Tetragonal YLuNi2Sb2 from first principles

This crystal was derived from YNiSb (F-43m) by making a 1 + 1 superlattice of Y and Lu (001) planes.

How was it computed?
r2SCAN: meta-GGA DFT (our DFT code), gave the structure
PBEsol: plane-wave DFT (our DFT code), relaxed for itself
PET-OMat-S: machine-learned potential, relaxed for itself

Computing times, on virtual CPUs of a shared AMD EPYC server
Method | k-points | One run
r2SCAN (our DFT code) | 6×6×4 | 42 s on 1 CPU
PBEsol (our DFT code) | 6×6×4 | 23 s on 1 CPU
SCAN (VASP) | 6×6×4 | not given
MVS (VASP) | 6×6×4 | not given
TPSSh (VASP) | 3×3×2 | not given
HSE06 (VASP) | 3×3×2 | not given
PET-OMat-S | n/a | under 1 s on 1 CPU
One run is the wall time to compute the 6-atom cell from scratch, at fixed geometry with those k-points, plus any analysis of its bands, orbitals and charges, which differs between methods.

The properties listed below are for a state with no moment on Ni. Spin-orbit coupling is left out of the properties listed below, though the crystal holds Sb. For the thermal conductivity, force constants were fitted to randomly displaced supercells, with k-meshes of their own, for the phonons' Boltzmann equation with three-phonon, four-phonon and isotope scattering. The crystal is perfect, ordered and at its 0 K volume, and conduction and scattering by electrons are left out. With r2SCAN or PBEsol, half of about 90 measured crystals came within a fifth and nine in ten within a factor of 2, not counting the softest and most anharmonic, for which no value is given. A random alloy can conduct several times less than an ordered one, and tens of times less if its masses differ widely. A learned potential lacks long-range dipole forces, and is typically 10 to 25% from DFT.

Where are the atoms?
The crystal is tetragonal (P-4m2). Its primitive cell in POSCAR format:
YLuNi2Sb2
1.0
4.4397 0 0
0 4.4397 0
0 0 6.278
Ni Lu Y Sb
2 1 1 2
Direct
0.5 0 0.2453
0 0.5 0.7547
0 0 0
0.5 0.5 0.5
0.5 0.5 0
0 0 0.5

What is known of its stability?
At 0 K, r2SCAN finds no imaginary vibration at the zone centre.

What does the calculation predict?
Method | Band gap (eV) | Formation energy (eV/atom) | Volume per atom (Å³) | Mean lattice thermal conductivity at 300 K (W/(m K))
r2SCAN | 0.34 | −0.979 | 20.62 | 6.56
PBEsol | 0.26 | −0.922 | 20.10 | 6.73
PET-OMat-S | n/a | −0.891 | 20.90 | 5.74

In r2SCAN the gap is direct in this ordered cell.